Crystal record: ScMgGe (P63/mmc)

This crystal was modelled from ScAuGe (P63mc) by replacing Au by Mg.

How was it computed?
The geometry is from r2SCAN (our DFT code, 500 eV cutoff) under symmetry constraints. Values from PBEsol (our DFT code) and the machine-learned potential SevenNet-l3i5 follow a separate relaxation.

Computing times, on virtual CPUs of a shared Intel Xeon (Granite Rapids) server
Method | k-points | One run
r2SCAN (our DFT code) | 11×11×6 | 69 s on 1 CPU
r2SCAN (VASP) | 11×11×6 | not given
PBEsol (our DFT code) | 11×11×6 | 63 s on 1 CPU
SCAN (VASP) | 11×11×6 | not given
SevenNet-l3i5 | n/a | under 1 s on 1 CPU
One run is the wall time to compute the 6-atom cell from scratch, at fixed geometry with those k-points, plus any analysis of its bands, orbitals and charges, which differs between methods.

A machine-learned potential finds that this structure, once disturbed, distorts and gains at least 87 meV per atom. The density of states is a broadened average over interpolated bands, and can be 20% or more from the value at the Fermi level itself.

Where are the atoms?
The crystal is hexagonal (P63/mmc). Its primitive cell in POSCAR format:
ScMgGe
1.0
4.5495 0 0
-2.2748 3.94 0
0 0 6.337
Sc Ge Mg
2 2 2
Direct
0 0 0.9997
0 0 0.4997
0.3333 0.6667 0.2497
0.6667 0.3333 0.7497
0.3333 0.6667 0.7497
0.6667 0.3333 0.2497

What does the calculation predict?
Property | r2SCAN | PBEsol | SevenNet-l3i5
Formation energy (eV/atom) | −0.519 | −0.511 | −0.433
Volume per atom (Å³) | 18.93 | 18.58 | 19.58
Bulk modulus (GPa) | n/a | 75 | 71
Density of states at E_F (states/eV per atom) | 0.44 | 0.46 | n/a
Shear modulus (GPa) | n/a | 49 | 18
Debye temperature from elasticity (K) | n/a | 425 | 265
Highest phonon at Γ (cm⁻¹) | n/a | 326 | 274

It has no band gap in r2SCAN, and the states at the Fermi level are mainly Sc d.

What is known of its stability?
At 0 K, PBEsol finds no imaginary vibration at the zone centre, though SevenNet-l3i5 finds it unstable, with imaginary vibration at the zone centre (down to 78i cm⁻¹).